Crystal record: Ni2RhAl4 (R-3m)

This crystal was built from Ir2RhAl4 (R-3m) by replacing Ir by Ni.

Our DFT code relaxed the cell in r2SCAN, with our DFT code's soft PAW datasets, plane waves to 500 eV, Gaussian smearing of 0.1 eV. That geometry also served for RPA@r2SCAN (VASP). A copy was also relaxed with the hybrid HSE06 (our DFT code) and PBEsol (our DFT code).

Computing times, on virtual CPUs of a shared AMD EPYC server
Method | k-points | One run
r2SCAN (our DFT code) | 10×10×10 | 44 s on 1 CPU
r2SCAN (VASP) | 10×10×10 | not given
PBEsol (our DFT code) | 10×10×10 | 34 s on 1 CPU
r2SCAN (our DFT code, second run) | 10×10×10 | 31 s on 1 CPU
HSE06 (our DFT code) | 8×8×8 | 33 s on 6 CPUs
RPA@r2SCAN (VASP) | n/a | not given
One run is the wall time to compute the 7-atom cell from scratch, at fixed geometry with those k-points, plus any analysis of its bands, orbitals and charges, which differs between methods. The RPA's time for a cell covers about twenty starts of its program, on the primitive cell and several k-meshes, which count as one run.

The properties listed below are for a state with no moment on Ni. The RPA's numerical error is about 5 meV per atom in a crystal with a clear gap and 15 in one without, or at times three times that, so it doesn't resolve smaller differences. Its formation energies count from magnetic elements whose own energies can be 0.1 to 0.2 eV per atom off. HSE06 tends to make a metal's bands too wide and its moments too large, so a GGA is often nearer to measurement. The density of states is a broadened average over interpolated bands, and can be 20% or more from the value at the Fermi level itself.

Property | Method and value
Formation energy (eV/atom) | r2SCAN gives −0.779, HSE06 gives −0.866, PBEsol gives −0.746, RPA@r2SCAN gives −0.721
Volume per atom (Å³) | r2SCAN gives 13.47, HSE06 gives 13.42, PBEsol gives 13.42
Bulk modulus (GPa) | PBEsol gives 154
Density of states at E_F (states/eV per atom) | r2SCAN gives 0.22, HSE06 gives 0.18, PBEsol gives 0.25
Shear modulus (GPa) | PBEsol gives 99
Debye temperature from elasticity (K) | PBEsol gives 573

It has no band gap in r2SCAN. It has none in HSE06 either.

At 0 K, the machine-learned potential PET-OMat-S finds no imaginary vibration in a supercell of 28 atoms.

The crystal is trigonal, R-3m (No. 166, hexagonal axes), with a = 4.075 Å, c = 19.662 Å. Its sites are Al 6c (0, 0, 0.1300), 6c (0, 0, 0.3812); Rh 3a (0, 0, 0); Ni 6c (0, 0, 0.2529).